Relaxed structures: Ni2AuSn4

One point defect at a time was put into Ni2AuSn4: Sn-on-Ni antisite; Ni interstitial. The perfect cell has 28 atoms. Its lattice was held, and the atoms relaxed.

A neutral Sn-on-Ni antisite in Ni2AuSn4 (R-3m), 28-atom cell, relaxed in r2SCAN (VASP):
{"group": "R3m", "cell": {"a": 8.481, "c": 26.615}, "sites": [["Au", "3a", 0, 0, 0.502], ["Au", "9b", 0.1689, 0.3378, 0.8352], ["Ni", "3a", 0, 0, 0.5995], ["Ni", "9b", 0.0018, 0.5009, 0.6002], ["Ni", "9b", 0.0029, 0.5014, 0.4004], ["Sn", "3a", 0, 0, 0.1132], ["Sn", "3a", 0, 0, 0.2914], ["Sn", "3a", 0, 0, 0.4022], ["Sn", "3a", 0, 0, 0.6985], ["Sn", "3a", 0, 0, 0.8909], ["Sn", "9b", 0.0054, 0.5027, 0.2973], ["Sn", "9b", 0.0281, 0.5141, 0.6979], ["Sn", "9b", 0.168, 0.3359, 0.2219], ["Sn", "9b", 0.1824, 0.3649, 0.4479]]}

A neutral Sn-on-Ni antisite in Ni2AuSn4 (R-3m), 28-atom cell, relaxed in PBEsol (VASP):
{"group": "R3m", "cell": {"a": 8.436, "c": 26.466}, "sites": [["Au", "3a", 0, 0, 0.5015], ["Au", "9b", 0.1692, 0.3384, 0.8353], ["Ni", "3a", 0, 0, 0.5992], ["Ni", "9b", 0.0021, 0.5011, 0.6001], ["Ni", "9b", 0.0032, 0.5016, 0.4008], ["Sn", "3a", 0, 0, 0.1138], ["Sn", "3a", 0, 0, 0.2911], ["Sn", "3a", 0, 0, 0.4017], ["Sn", "3a", 0, 0, 0.6987], ["Sn", "3a", 0, 0, 0.8903], ["Sn", "9b", 0.0057, 0.5029, 0.2972], ["Sn", "9b", 0.0291, 0.5146, 0.6979], ["Sn", "9b", 0.1682, 0.3365, 0.2213], ["Sn", "9b", 0.1819, 0.3639, 0.4486]]}

A neutral Ni interstitial in Ni2AuSn4 (R-3m), 28-atom cell, relaxed in r2SCAN (VASP):
{"group": "R3m", "cell": {"a": 8.481, "c": 26.615}, "sites": [["Au", "3a", 0, 0, 0.5088], ["Au", "9b", 0.0079, 0.5039, 0.5095], ["Ni", "3a", 0, 0, 0.2195], ["Ni", "3a", 0, 0, 0.4104], ["Ni", "3a", 0, 0, 0.6098], ["Ni", "9b", 0.0005, 0.5002, 0.41], ["Ni", "9b", 0.168, 0.3361, 0.9427], ["Sn", "3a", 0, 0, 0.1202], ["Sn", "3a", 0, 0, 0.3142], ["Sn", "3a", 0, 0, 0.7098], ["Sn", "3a", 0, 0, 0.8989], ["Sn", "9b", 0.0021, 0.5011, 0.7109], ["Sn", "9b", 0.1671, 0.3341, 0.4538], ["Sn", "9b", 0.1679, 0.3357, 0.6429], ["Sn", "9b", 0.1725, 0.3451, 0.233]]}

A neutral Ni interstitial in Ni2AuSn4 (R-3m), 28-atom cell, relaxed in PBEsol (VASP):
{"group": "R3m", "cell": {"a": 8.436, "c": 26.466}, "sites": [["Au", "3a", 0, 0, 0.5087], ["Au", "9b", 0.0065, 0.5032, 0.5095], ["Ni", "3a", 0, 0, 0.2198], ["Ni", "3a", 0, 0, 0.4107], ["Ni", "3a", 0, 0, 0.6097], ["Ni", "9b", 0.0005, 0.5003, 0.4101], ["Ni", "9b", 0.1686, 0.3372, 0.9424], ["Sn", "3a", 0, 0, 0.1205], ["Sn", "3a", 0, 0, 0.3144], ["Sn", "3a", 0, 0, 0.7099], ["Sn", "3a", 0, 0, 0.8982], ["Sn", "9b", 0.0021, 0.5011, 0.711], ["Sn", "9b", 0.1673, 0.3346, 0.4545], ["Sn", "9b", 0.168, 0.336, 0.6428], ["Sn", "9b", 0.1729, 0.3457, 0.2323]]}
